Computed properties of Mn2AuPdNi4 (Pmmm)

Mn2AuPdNi4 was derived from Fe2PtPdNi4 (Pmmm; itself made from Ni3Fe by substitution) by replacing Fe by Mn, then replacing Pt by Au.

VASP relaxed the cell in PBEsol, with PBE PAW potentials (Mn_pv, Ni, Pd, Au), a 500 eV cutoff, Gaussian smearing of 0.1 eV. That geometry also served for r2SCAN (VASP) and LDA (Quantum ESPRESSO). A copy was also relaxed with the machine-learned potential MACE-MPA-0.

Computing times, on virtual CPUs of a shared server
Method | k-points | One run
PBEsol (VASP) | 10×10×5 | not given
LDA (Quantum ESPRESSO) | 10×10×5 | 5.1 min on 12 CPUs
r2SCAN (VASP) | 10×10×5 | not given
MACE-MPA-0 | n/a | under 1 s on 1 CPU
One run is the wall time to compute the 8-atom cell from scratch, at fixed geometry with those k-points, plus any analysis of its bands, orbitals and charges, which differs between methods.

The density of states is a broadened average over interpolated bands, and can be 20% or more from the value at the Fermi level itself. The formation energy's elemental references include antiferromagnetic fcc Mn. The spins were started parallel, and another order may lie lower.

Property | Method and value
Formation energy (eV/atom) | PBEsol gives −0.067, MACE-MPA-0 gives −0.085
Spin moment per atom (μB) | PBEsol gives 1.20, r2SCAN gives 1.31, LDA gives 1.15
Volume per atom (Å³) | PBEsol gives 12.34, MACE-MPA-0 gives 13.10
Bulk modulus (GPa) | MACE-MPA-0 gives 162
Density of states at E_F (states/eV per atom) | PBEsol gives 0.86, r2SCAN gives 0.52, LDA gives 0.94

It has no band gap in PBEsol, and the states at the Fermi level are mainly Ni d.

At 0 K, MACE-MPA-0 finds no imaginary vibration in a supercell of 32 atoms.

The crystal is orthorhombic (Pmmm). Its primitive cell in POSCAR format:
Mn2AuPdNi4
1.0
3.6329 0 0
0 3.6777 0
0 0 7.3901
Mn Ni Pd Au
2 4 1 1
Direct
0 0 0.7556
0 0 0.2444
0 0.5 0
0.5 0.5 0.754
0.5 0.5 0.246
0.5 0 0.5
0.5 0 0
0 0.5 0.5